Computed properties of V3S5Se (P31m)

This crystal was derived from Sn3S5Se (P31m; itself made from SnS2 by substitution) by replacing Sn by V.

Method
r2SCAN+D3(BJ): meta-GGA DFT (our DFT code), gave the structure
rVV10: plane-wave DFT (our DFT code), relaxed for itself

Computing times, on virtual CPUs of a shared AMD EPYC server
Method | k-points | One run
r2SCAN+D3(BJ) (our DFT code) | 6×6×6 | 1.9 min on 1 CPU
rVV10 (our DFT code) | 6×6×6 | 74 s on 1 CPU
r2SCAN (our DFT code) | 6×6×6 | 72 s on 1 CPU
r2SCAN-L (VASP) | 6×6×6 | not given
HISS (our DFT code) | 3×3×3 | 3 min on 1 CPU
HSE06+D3(BJ) (our DFT code) | 6×6×6 | 2.2 min on 8 CPUs
PBEsol+DMFT (w2dynamics) | 8×8×6 | not given
One run is the wall time to compute the 9-atom cell from scratch, at fixed geometry with those k-points, plus any analysis of its bands, orbitals and charges, which differs between methods. DMFT's k-points and times are for primitive cells, which can have fewer atoms, and one run covers its bands and all the iterations of its loop.

r2SCAN+D3(BJ) tends to overstate a metal's moments. The formation energy's elemental references include the S8 molecule. Bulk V3S5Se was computed with parallel spins. At its relaxed geometry under rVV10, the lower of two antiparallel starts ends within 15 meV per magnetic atom, so the true order is left open. That test may not hold for r2SCAN+D3(BJ), which finds much larger moments.

Structure
The crystal is trigonal (P31m). Its primitive cell in POSCAR format:
V3S5Se
1.0
2.8359 4.9119 0
-5.6718 0 0
0 0 5.7871
S Se V
5 1 3
Direct
0 0.3301 0.7542
0.3333 0.6667 0.2435
0.6699 0.6699 0.7542
0.3301 0 0.7542
0.6667 0.3333 0.2435
0 0 0.2656
0 0.6575 0.9949
0.6575 0 0.9949
0.3425 0.3425 0.9949

Properties
Property | r2SCAN+D3(BJ) | rVV10
Formation energy (eV/atom) | −1.055 | −0.926
Spin moment per atom (μB) | 0.34 | 0.21
Volume per atom (Å³) | 17.91 | 18.23
Bulk modulus (GPa) | n/a | 43

It has no band gap in r2SCAN+D3(BJ), and the states at the Fermi level are mainly V d. Local-orbital LDA in the program SIESTA disagrees on the spin moment per atom, giving 0.00 μB. LDA in the program GPAW disagrees on the spin moment per atom, giving 0.00 μB. Dynamical mean-field theory (PBEsol+DMFT in w2dynamics; U = 4.9 eV and J = 0.64 eV on V d; a static U of 3 eV on S p and 3 eV on Se p) describes the paramagnet at 600 K. Such results depend on U and J, and some true Mott insulators stay metals. The paramagnet is a Fermi liquid. It has a mass enhancement of 1.5 and no large unscreened d moment.

Stability
At 0 K, r2SCAN+D3(BJ) finds it unstable, with imaginary vibration at the zone centre (down to 77i cm⁻¹), though rVV10 finds no imaginary vibration at the zone centre.